Relaxed structures: ScAuSn

Films of ScAuSn with (110) faces were cut to different thicknesses. Each has the bulk's composition, and bare surfaces. The in-plane lattice was held at the bulk's, and all atoms relaxed.

The (110) surface of ScAuSn (F-43m), 6.9 Å film, relaxed in r2SCAN:
9
Lattice="4.5709 0 0 0 6.4642 0 0 0 17.605" pbc="T T F"
Sn 2.285 3.14 6.244
Sc 2.285 0.013 6.606
Au 0 4.811 6.591
Sn 0 0.084 8.803
Au 2.285 1.714 8.803
Sc 0 3.282 8.803
Sc 2.285 0.013 10.999
Au 0 4.811 11.014
Sn 2.285 3.14 11.361

The (110) surface of ScAuSn (F-43m), 11.5 Å film, relaxed in r2SCAN:
15
Lattice="4.5709 0 0 0 6.4642 0 0 0 22.21" pbc="T T F"
Sn 2.285 3.092 6.275
Au 0 4.773 6.637
Sc 2.285 6.461 6.618
Sn 0 0.062 8.801
Au 2.285 1.664 8.818
Sc 0 3.268 8.83
Sc 2.285 0.042 11.105
Sn 2.285 3.272 11.105
Au 0 4.909 11.105
Sn 0 0.062 13.409
Au 2.285 1.664 13.392
Sc 0 3.268 13.38
Au 0 4.773 15.573
Sc 2.285 6.461 15.592
Sn 2.285 3.092 15.935

The (110) surface of ScAuSn (F-43m), 16.1 Å film, relaxed in r2SCAN:
21
Lattice="4.5709 0 0 0 6.4642 0 0 0 26.8151" pbc="T T F"
Sn 2.285 3.081 6.3
Sc 2.285 6.452 6.637
Au 0 4.764 6.656
Sn 0 0.045 8.821
Au 2.285 1.649 8.842
Sc 0 3.252 8.843
Sc 2.285 0.028 11.121
Sn 2.285 3.26 11.123
Au 0 4.888 11.125
Sn 0 0.041 13.408
Au 2.285 1.646 13.408
Sc 0 3.27 13.408
Sc 2.285 0.028 15.694
Sn 2.285 3.26 15.692
Au 0 4.888 15.69
Sn 0 0.045 17.994
Au 2.285 1.649 17.973
Sc 0 3.252 17.972
Au 0 4.764 20.159
Sc 2.285 6.452 20.178
Sn 2.285 3.081 20.515

The (110) surface of ScAuSn (F-43m), 16.1 Å film, relaxed in PBE:
21
Lattice="4.6049 0 0 0 6.5123 0 0 0 26.8151" pbc="T T F"
Sn 2.302 3.085 6.221
Au 0 4.785 6.582
Sc 2.302 6.483 6.607
Sn 0 0.044 8.783
Au 2.302 1.673 8.8
Sc 0 3.285 8.812
Sc 2.302 0.036 11.103
Sn 2.302 3.291 11.106
Au 0 4.931 11.109
Sn 0 0.048 13.408
Au 2.302 1.665 13.408
Sc 0 3.3 13.408
Sc 2.302 0.036 15.712
Sn 2.302 3.291 15.709
Au 0 4.931 15.706
Sn 0 0.044 18.032
Au 2.302 1.673 18.015
Sc 0 3.285 18.003
Au 0 4.785 20.233
Sc 2.302 6.483 20.208
Sn 2.302 3.085 20.594

The (110) surface of ScAuSn (F-43m), 20.7 Å film, relaxed in r2SCAN:
27
Lattice="4.5709 0 0 0 6.4642 0 0 0 31.4201" pbc="T T F"
Sn 2.285 3.076 6.322
Au 0 4.759 6.677
Sc 2.285 6.445 6.655
Sn 0 0.038 8.841
Au 2.285 1.641 8.862
Sc 0 3.243 8.861
Sc 2.285 0.022 11.139
Sn 2.285 3.253 11.143
Au 0 4.88 11.143
Sn 0 0.029 13.427
Au 2.285 1.639 13.429
Sc 0 3.26 13.422
Sc 2.285 0.022 15.71
Sn 2.285 3.256 15.71
Au 0 4.874 15.71
Sn 0 0.029 17.993
Au 2.285 1.639 17.991
Sc 0 3.26 17.998
Sc 2.285 0.022 20.281
Sn 2.285 3.253 20.277
Au 0 4.88 20.277
Sn 0 0.038 22.579
Au 2.285 1.641 22.558
Sc 0 3.243 22.559
Au 0 4.759 24.743
Sc 2.285 6.445 24.765
Sn 2.285 3.076 25.098

The (110) surface of ScAuSn (F-43m), 20.7 Å film, relaxed in PBE:
27
Lattice="4.6049 0 0 0 6.5123 0 0 0 31.4201" pbc="T T F"
Sn 2.302 3.078 6.223
Au 0 4.778 6.584
Sc 2.302 6.476 6.608
Sn 0 0.037 8.784
Au 2.302 1.665 8.802
Sc 0 3.276 8.812
Sc 2.302 0.028 11.104
Sn 2.302 3.282 11.109
Au 0 4.922 11.109
Sn 0 0.034 13.41
Au 2.302 1.656 13.412
Sc 0 3.289 13.405
Sc 2.302 0.026 15.71
Sn 2.302 3.284 15.71
Au 0 4.914 15.71
Sn 0 0.034 18.01
Au 2.302 1.656 18.008
Sc 0 3.289 18.015
Sc 2.302 0.028 20.316
Sn 2.302 3.282 20.312
Au 0 4.922 20.311
Sn 0 0.037 22.636
Au 2.302 1.665 22.618
Sc 0 3.276 22.608
Au 0 4.778 24.836
Sc 2.302 6.476 24.812
Sn 2.302 3.078 25.197
